Orthorhombic LaIrCu from first principles

LaIrCu was built from LaIrNi (Imma) by replacing Ni by Cu.

The geometry is from r2SCAN (our DFT code, 500 eV cutoff) under symmetry constraints. Values from the hybrid HSE06 (our DFT code) follow a separate relaxation.

Computing times, on virtual CPUs of a shared AMD EPYC server
Method | k-points | One run
r2SCAN (our DFT code) | 9×9×9 | 71 s on 1 CPU
MS-B86bl (VASP) | 9×9×9 | not given
r2SCAN+rVV10 (our DFT code) | 9×9×9 | 60 s on 1 CPU
HSE06 (our DFT code) | 7×7×7 | 50 s on 6 CPUs
HSEsol (our DFT code) | 7×7×7 | 44 s on 6 CPUs
One run is the wall time to compute the 6-atom cell from scratch, at fixed geometry with those k-points, plus any analysis of its bands, orbitals and charges, which differs between methods.

The plasma energy is the unscreened one, from the bands' slopes on the Fermi surface, which was sampled on a fine grid of its own, and not on the k-mesh. It is not the plasmon's energy, which is shifted by transitions between bands. Among metals that have been measured, Drude fits to optical data mostly come within 10% of such values for simple and noble metals. They are up to about 40% lower for transition metals and their compounds, and lower still for strongly correlated ones. The mean over directions is a root mean square. Spin-orbit coupling can matter with Ir: in tests on metals with 5d elements, it lowered the plasma energy by 5% typically and 17% at most. The resistivity is only the part that phonons cause in a perfect, ordered crystal, by the Boltzmann equation with harmonic phonons and no thermal expansion. In tests, half of 74 compounds measured 1.1 to 2 times r2SCAN's value, or 1.2 to 2.1 times PBEsol's, in part from their defects. A quarter measured more, carbides often several times as much, and a few about a third less than was computed. Spin-orbit coupling is left out, and can matter with Ir: in tests with Ta, W, Re, Ir and Pt, leaving it out put the resistivity 4 to 36% low. The mean over directions is the inverse of the mean conductivity, and is near a polycrystal's value. HSE06 tends to make a metal's bands too wide and its moments too large, so a GGA is often nearer to measurement.

Method | Formation energy (eV/atom) | Volume per atom (Å³) | Resistivity from phonons at 300 K (mean over directions), in μΩ cm | Drude plasma energy (mean over directions), in eV
r2SCAN | −0.498 | 18.34 | 46.7 | 3.26
HSE06 | −0.501 | 18.46 | n/a | n/a

It has no band gap in r2SCAN. It has none in HSE06 or HSEsol either.

At 0 K, r2SCAN finds no imaginary vibration in a supercell of 48 atoms.

The crystal is orthorhombic (Imma). Its primitive cell in POSCAR format:
LaIrCu
1.0
-2.5088 2.8401 3.8616
2.5088 -2.8401 3.8616
2.5088 2.8401 -3.8616
Cu La Ir
2 2 2
Direct
0 0.5 0
0 0 0.5
0.3752 0.6252 0.75
0.6248 0.3748 0.25
0.5 0 0.5
0 0 0